Trigonal BAl5N5P from first principles

This crystal was derived from GaAl5N5P (P3m1; itself made from AlN by substitution) by replacing Ga by B.

Method
The geometry is from LDA (VASP, 520 eV cutoff) under symmetry constraints. Single-point runs followed with the hybrid HSE03 (VASP) and r2SCAN (GPAW). Values from the machine-learned potential PET-OMAD-S follow a separate relaxation.

Computing times, on virtual CPUs of a shared server
Method | k-points | One run
LDA (VASP) | 12×12×2 | not given
r2SCAN (GPAW) | 12×12×2 | 10 min on 2 CPUs
HSE03 (VASP) | 7×7×1 | not given
PET-OMAD-S | n/a | under 1 s on 1 CPU
One run is the wall time to compute the 12-atom cell from scratch, at fixed geometry with those k-points, plus any analysis of its bands, orbitals and charges, which differs between methods.

The HSE03 k-mesh misses a band edge, which was reached by a step of 0.13 eV along the LDA bands. The formation energy's elemental references include orthorhombic P.

Structure
The crystal is trigonal (P3m1). Its primitive cell in POSCAR format:
BAl5N5P
1.0
3.1081 0 0
-1.5541 2.6917 0
0 0 15.1834
N Al P B
5 5 1 1
Direct
0 0 0.2858
0.6667 0.3333 0.1231
0.6667 0.3333 0.4486
0 0 0.9602
0.6667 0.3333 0.7982
0 0 0.1612
0.6667 0.3333 0.324
0 0 0.487
0 0 0.8354
0.6667 0.3333 0.9985
0 0 0.644
0.6667 0.3333 0.694

B has 1 N at 1.58 and 3 P at 1.95 Å.

Properties
Property | Method and value
Band gap (eV) | LDA gives 1.49, HSE03 gives 2.15, r2SCAN gives 1.85
Formation energy (eV/atom) | LDA gives −1.472, PET-OMAD-S gives −1.263
Volume per atom (Å³) | LDA gives 10.59, PET-OMAD-S gives 10.77
Bulk modulus (GPa) | PET-OMAD-S gives 179
Harmonic-mean hole mass (m_e) | LDA gives 0.40

In LDA the gap is indirect; the valence edge is mainly P p and B p.

Stability
At 0 K, PET-OMAD-S finds no imaginary vibration in a supercell of 48 atoms.